Crystal record: Y3GaSe4S2 (P1)

This crystal was built from Y3GaS6 (Cmc21) by replacing 66.7% of the S by Se in an ordered pattern.

How was it computed?
HSE06: hybrid DFT (VASP), gave the structure
r2SCAN: meta-GGA DFT (VASP), relaxed for itself

Computing times, on virtual CPUs of a shared AMD EPYC server
Method | k-points | One run
HSE06 (VASP) | 2×2×2 | 16 min on 16 CPUs
r2SCAN (VASP) | 3×3×4 | 2.9 min on 12 CPUs
Hartree-Fock (VASP) | 2×2×2 | 12 min on 16 CPUs
One run is the wall time to compute the 20-atom cell from scratch, at fixed geometry with those k-points, plus any analysis of its bands, orbitals and charges, which differs between methods. Semilocal runs correct the energies, forces and stresses of HSE06 (VASP) for a coarse k-mesh, and a single run's time leaves them out.

The formation energy's elemental references include the S8 molecule. The HSE06 k-mesh is coarse, which can put its gap about 0.1 eV off.

What does the calculation predict?
Band gap (eV): HSE06 gives 2.53, r2SCAN gives 2.02
Formation energy (eV/atom): HSE06 gives −1.840, r2SCAN gives −1.883
Volume per atom (Å³): HSE06 gives 24.93, r2SCAN gives 25.06

In HSE06 the gap is nearly direct; the valence edge is mainly Se p. Hartree-Fock typically makes a semiconductor's gap 5.9 eV too wide. Hartree-Fock in the program VASP disagrees on the band gap, giving 8.58 eV. mTASK in the program VASP has no result, as it failed a test of convergence.

What is known of its stability?
At 0 K, the machine-learned potential MACE-MPA-0 finds no imaginary vibration in a supercell of 40 atoms. Its HSE06 energy of mixing from Y3GaS6 and Y3GaSe6 in the Cmc21 structure is +6 meV/atom.

Where are the atoms?
The crystal is triclinic (P1). Its primitive cell in fractional coordinates:
a, b, c = 8.726, 8.809, 6.644 Å; α, β, γ = 89.55°, 90.43°, 102.55°
Se 0.7166 0.2818 0.7749
Se 0.2824 0.7176 0.2704
Se 0.4601 0.5391 0.7705
Se 0.1315 0.1987 0.7877
Se 0.8709 0.8006 0.2923
Se 0.9342 0.4 0.3149
Se 0.5968 0.0611 0.3044
Se 0.402 0.9381 0.803
S 0.5381 0.4565 0.2718
S 0.8122 0.8655 0.7924
S 0.1866 0.1325 0.2874
S 0.0702 0.6086 0.812
Ga 0.6945 0.3031 0.1321
Ga 0.2921 0.7014 0.6295
Y 0.9021 0.0912 0.4969
Y 0.0986 0.9042 0.9956
Y 0.7913 0.5881 0.6032
Y 0.2186 0.4122 0.0936
Y 0.4119 0.2197 0.5696
Y 0.589 0.7799 0.0785